MgYCuGa (F-43m)

This crystal was built from MgYAuGa (F-43m) by replacing Au by Cu.

r2SCAN: meta-GGA DFT, gave the structure
PBEsol: plane-wave DFT, relaxed for itself

Computing times, on virtual CPUs of a shared AMD EPYC server
Method | k-points | One run
r2SCAN | 10×10×10 | 34 s on 1 CPU
PBEsol | 10×10×10 | 22 s on 1 CPU
r2SCAN+D3(BJ) | 10×10×10 | 19 s on 1 CPU
HSE06 | 10×10×10 | 76 s on 8 CPUs
One run is the wall time to compute the 4-atom cell from scratch, at fixed geometry with those k-points, plus any analysis of its bands, orbitals and charges, which differs between methods.

The plasma energy is the unscreened one, from the bands' slopes on the Fermi surface, which was sampled on a fine grid of its own, and not on the k-mesh. It is not the plasmon's energy, which is shifted by transitions between bands. Among metals that have been measured, Drude fits to optical data mostly come within 10% of such values for simple and noble metals. They are up to about 40% lower for transition metals and their compounds, and lower still for strongly correlated ones. The resistivity is only the part that phonons cause in a perfect, ordered crystal, by the Boltzmann equation with harmonic phonons and no thermal expansion. In tests, half of 74 compounds measured 1.1 to 2 times r2SCAN's value, or 1.2 to 2.1 times PBEsol's, in part from their defects. A quarter measured more, carbides often several times as much, and a few about a third less than was computed.

The crystal is cubic (F-43m). Its primitive cell in POSCAR format:
MgYCuGa
1.0
0 3.3637 3.3637
3.3637 0 3.3637
3.3637 3.3637 0
Mg Ga Y Cu
1 1 1 1
Direct
0.5 0.5 0.5
0.25 0.25 0.25
0 0 0
0.75 0.75 0.75

At 0 K, r2SCAN finds no imaginary vibration in a supercell of 108 atoms, though the machine-learned potential PET-MAD-S 1.6 finds a vibration that is very soft or unstable.

Method | Formation energy (eV/atom) | Volume per atom (Å³) | Resistivity from phonons at 300 K (mean over directions), in μΩ cm | Drude plasma energy (mean over directions), in eV
r2SCAN | −0.389 | 19.03 | 16.6 | 5.44
PBEsol | −0.375 | 18.55 | 15.7 | 5.33

It has no band gap in r2SCAN, and the states at the Fermi level are mainly Y d and Ga p. It has none in HSE06 either.